Relaxed structures: CaTiF6

In CaTiF6, every Ti atom was replaced by Cr, Mn, Mo or Sn. Each began in the structure of CaTiF6, and the atoms and the lattice relaxed within its symmetry.

CaTiF6 (Fm-3m), relaxed in PBEsol+U (Quantum ESPRESSO):
{"group": "Fm-3m", "cell": {"a": 8.25}, "sites": [["Ca", "4a", 0, 0, 0], ["F", "24e", 0, 0, 0.2717], ["Ti", "4b", 0, 0, 0.5]]}

CaTiF6 (Fm-3m), relaxed in OFR2 (VASP):
{"group": "Fm-3m", "cell": {"a": 8.216}, "sites": [["Ca", "4a", 0, 0, 0], ["F", "24e", 0, 0, 0.2723], ["Ti", "4b", 0, 0, 0.5]]}

CaTiF6 (Fm-3m), relaxed in vdW-DF-C09 (SIESTA):
{"group": "Fm-3m", "cell": {"a": 8.229}, "sites": [["Ca", "4a", 0, 0, 0], ["F", "24e", 0, 0, 0.2724], ["Ti", "4b", 0, 0, 0.5]]}

CaCrF6 (Fm-3m), spin-polarized, relaxed in r2SCAN (VASP):
{"group": "Fm-3m", "cell": {"a": 8.151}, "sites": [["Ca", "4a", 0, 0, 0], ["Cr", "4b", 0, 0, 0.5], ["F", "24e", 0, 0, 0.2757]]}

CaCrF6 (Fm-3m), spin-polarized, relaxed in PBEsol (VASP):
{"group": "Fm-3m", "cell": {"a": 8.119}, "sites": [["Ca", "4a", 0, 0, 0], ["Cr", "4b", 0, 0, 0.5], ["F", "24e", 0, 0, 0.2755]]}

CaCrF6 (Fm-3m), spin-polarized, relaxed in OFR2 (VASP):
{"group": "Fm-3m", "cell": {"a": 8.107}, "sites": [["Ca", "4a", 0, 0, 0], ["Cr", "4b", 0, 0, 0.5], ["F", "24e", 0, 0, 0.2749]]}

CaCrF6 (Fm-3m), spin-polarized, relaxed in vdW-DF-C09 (SIESTA):
{"group": "Fm-3m", "cell": {"a": 8.121}, "sites": [["Ca", "4a", 0, 0, 0], ["Cr", "4b", 0, 0, 0.5], ["F", "24e", 0, 0, 0.2755]]}

CaMnF6 (Fm-3m), spin-polarized, relaxed in r2SCAN (VASP):
{"group": "Fm-3m", "cell": {"a": 8.107}, "sites": [["Ca", "4a", 0, 0, 0], ["F", "24e", 0, 0, 0.2771], ["Mn", "4b", 0, 0, 0.5]]}

CaMnF6 (Fm-3m), spin-polarized, relaxed in PBEsol (VASP):
{"group": "Fm-3m", "cell": {"a": 8.085}, "sites": [["Ca", "4a", 0, 0, 0], ["F", "24e", 0, 0, 0.2765], ["Mn", "4b", 0, 0, 0.5]]}

CaMnF6 (Fm-3m), spin-polarized, relaxed in PBEsol+U (Quantum ESPRESSO):
{"group": "Fm-3m", "cell": {"a": 8.1}, "sites": [["Ca", "4a", 0, 0, 0], ["F", "24e", 0, 0, 0.2757], ["Mn", "4b", 0, 0, 0.5]]}

CaMnF6 (Fm-3m), spin-polarized, relaxed in OFR2 (VASP):
{"group": "Fm-3m", "cell": {"a": 8.067}, "sites": [["Ca", "4a", 0, 0, 0], ["F", "24e", 0, 0, 0.2763], ["Mn", "4b", 0, 0, 0.5]]}

CaMnF6 (Fm-3m), spin-polarized, relaxed in vdW-DF-C09 (SIESTA):
{"group": "Fm-3m", "cell": {"a": 8.085}, "sites": [["Ca", "4a", 0, 0, 0], ["F", "24e", 0, 0, 0.2763], ["Mn", "4b", 0, 0, 0.5]]}

CaMoF6 (Fm-3m), spin-polarized, relaxed in OFR2 (VASP):
{"group": "Fm-3m", "cell": {"a": 8.374}, "sites": [["Ca", "4a", 0, 0, 0], ["F", "24e", 0, 0, 0.2666], ["Mo", "4b", 0, 0, 0.5]]}

CaMoF6 (Fm-3m), spin-polarized, relaxed in vdW-DF-C09 (SIESTA):
{"group": "Fm-3m", "cell": {"a": 8.39}, "sites": [["Ca", "4a", 0, 0, 0], ["F", "24e", 0, 0, 0.2665], ["Mo", "4b", 0, 0, 0.5]]}

CaSnF6 (Fm-3m), relaxed in OFR2 (VASP):
{"group": "Fm-3m", "cell": {"a": 8.414}, "sites": [["Ca", "4a", 0, 0, 0], ["F", "24e", 0, 0, 0.2651], ["Sn", "4b", 0, 0, 0.5]]}

CaSnF6 (Fm-3m), relaxed in vdW-DF-C09 (SIESTA):
{"group": "Fm-3m", "cell": {"a": 8.478}, "sites": [["Ca", "4a", 0, 0, 0], ["F", "24e", 0, 0, 0.2638], ["Sn", "4b", 0, 0, 0.5]]}

CaCrF6 (Fm-3m), held on the lattice of CaTiF6, spin-polarized, relaxed in r2SCAN (VASP):
{"group": "Fm-3m", "cell": {"a": 8.258}, "sites": [["Ca", "4a", 0, 0, 0], ["Cr", "4b", 0, 0, 0.5], ["F", "24e", 0, 0, 0.2774]]}

CaCrF6 (Fm-3m), held on the lattice of CaTiF6, spin-polarized, relaxed in PBEsol (VASP):
{"group": "Fm-3m", "cell": {"a": 8.233}, "sites": [["Ca", "4a", 0, 0, 0], ["Cr", "4b", 0, 0, 0.5], ["F", "24e", 0, 0, 0.2773]]}

CaCrF6 (Fm-3m), held on the lattice of CaTiF6, spin-polarized, relaxed in OFR2 (VASP):
{"group": "Fm-3m", "cell": {"a": 8.216}, "sites": [["Ca", "4a", 0, 0, 0], ["Cr", "4b", 0, 0, 0.5], ["F", "24e", 0, 0, 0.2766]]}

CaCrF6 (Fm-3m), held on the lattice of CaTiF6, spin-polarized, relaxed in vdW-DF-C09 (SIESTA):
{"group": "Fm-3m", "cell": {"a": 8.229}, "sites": [["Ca", "4a", 0, 0, 0], ["Cr", "4b", 0, 0, 0.5], ["F", "24e", 0, 0, 0.2771]]}
